MgTiSe3 (P4mm)

MgTiSe3 was built from MgTiO3 (P4mm; itself made from BaTiO3 by substitution) by replacing O by Se.

How was it computed?
r2SCAN+D3(BJ): meta-GGA DFT (VASP), gave the structure
G0W0@PBE: many-body GW (VASP), at the r2SCAN+D3(BJ) geometry
rev-vdW-DF2: plane-wave DFT (VASP), relaxed for itself

Computing times, on virtual CPUs of a shared Intel Xeon server
Method | k-points | One run
r2SCAN+D3(BJ) (VASP) | 6×6×5 | not given
r2SCAN+D3(BJ) (GPAW) | 6×6×5 | 2.3 min on 6 CPUs
rev-vdW-DF2 (VASP) | 6×6×5 | not given
PBE0 (VASP) | 3×3×3 | not given
G0W0@PBE (VASP) | 3×3×2 | not given
One run is the wall time to compute the 5-atom cell from scratch, at fixed geometry with those k-points, plus any analysis of its bands, orbitals and charges, which differs between methods.

A machine-learned potential finds that this structure, once disturbed, distorts and gains at least 320 meV per atom. The G0W0@PBE k-mesh misses a band edge, which was reached by a step of 0.17 eV along the r2SCAN+D3(BJ) bands.

Where are the atoms?
The crystal is tetragonal (P4mm). Its primitive cell in fractional coordinates:
a, b, c = 4.942, 4.942, 5.841 Å; α, β, γ = 90°, 90°, 90°
Se 0 0.5 0.9661
Se 0.5 0 0.9661
Se 0 0 0.4848
Mg 0.5 0.5 0.8383
Ti 0 0 0.1047

What does the calculation predict?
Property | Method and value
Band gap (eV) | r2SCAN+D3(BJ) gives 0.93, G0W0@PBE gives 1.85, rev-vdW-DF2 gives 0.54
Formation energy (eV/atom) | r2SCAN+D3(BJ) gives −0.970, rev-vdW-DF2 gives −0.815
Volume per atom (Å³) | r2SCAN+D3(BJ) gives 28.53, rev-vdW-DF2 gives 28.49
Highest TO phonon at Γ (cm⁻¹) | rev-vdW-DF2 gives 401

In r2SCAN+D3(BJ) the gap is indirect; the valence edge is mainly Se p; the conduction edge is mainly Ti d. The hybrid PBE0 in the program VASP disagrees on the band gap, giving 2.41 eV.

What is known of its stability?
At 0 K, rev-vdW-DF2 finds it unstable, with imaginary vibration at the zone centre (down to 26i cm⁻¹).